Monoclinic IrGeSe from first principles

The starting structure is a calculated one from the Alexandria database (agm002339753).

Method
We optimised the atoms and lattice with plane-wave r2SCAN in our DFT code, keeping the symmetry. We then ran the hybrid HSE06 (our DFT code) on the result. For comparison we relaxed it with PBEsol (our DFT code) and the machine-learned potential PET-OMAD-S.

Computing times, on virtual CPUs of a shared AMD EPYC server
Method | k-points | One run
r2SCAN (our DFT code) | 4×4×4 | 2.1 min on 1 CPU
r2SCAN (VASP) | 4×4×4 | not given
PBEsol (our DFT code) | 4×4×4 | 67 s on 1 CPU
OFR2 (VASP) | 4×4×4 | not given
SCAN (VASP) | 4×4×4 | not given
HSE06 (our DFT code) | 3×3×3 | 1.7 min on 2 CPUs
HSE12s (our DFT code) | 3×3×3 | 1.7 min on 2 CPUs
HSE06 (VASP) | 3×3×3 | not given
PET-OMAD-S | n/a | under 1 s on 1 CPU
One run is the wall time to compute the 12-atom cell from scratch, at fixed geometry with those k-points, plus any analysis of its bands, orbitals and charges, which differs between methods. Semilocal runs correct the energies, forces and stresses of HSE06 (our DFT code), HSE12s (our DFT code) and HSE06 (VASP) for a coarse k-mesh, and a single run's time leaves them out.

Spin-orbit coupling is left out of the properties listed below, though the crystal holds Ir. The HSE06 k-mesh is coarse, which can put its gap about 0.1 eV off.

Structure
The crystal is monoclinic (P21). Its primitive cell in extended XYZ format, in Å:
12
Lattice="6.1661 0 0.0051 0 6.1297 0 -2.5456 0 5.7272" pbc="T T T"
Ge 0.586 3.074 0.738
Ge 3.035 0.009 4.995
Ge 1.038 6.102 2.453
Ge 2.582 3.038 3.279
Se -0.64 1.559 3.577
Se 4.261 4.624 2.155
Se -0.312 4.662 5.376
Se 3.933 1.597 0.357
Ir 0.286 3.926 3.113
Ir 3.334 0.861 2.619
Ir 1.596 0.867 0.255
Ir 2.024 3.932 5.477

Properties
Band gap (eV): r2SCAN gives 0.96, HSE06 gives 1.35, PBEsol gives 0.79
Formation energy (eV/atom): r2SCAN gives −0.460, PBEsol gives −0.441, PET-OMAD-S gives −0.444
Volume per atom (Å³): r2SCAN gives 18.05, PBEsol gives 17.75, PET-OMAD-S gives 17.71
Bulk modulus (GPa): PBEsol gives 151, PET-OMAD-S gives 144
Harmonic-mean electron mass (m_e): r2SCAN gives 1.131, HSE06 gives 0.968, PBEsol gives 1.116
Harmonic-mean hole mass (m_e): PBEsol gives 0.67

In r2SCAN the gap is indirect; the valence edge is mainly Ir d and Se p.

Stability
At 0 K, PBEsol finds no imaginary vibration at the zone centre.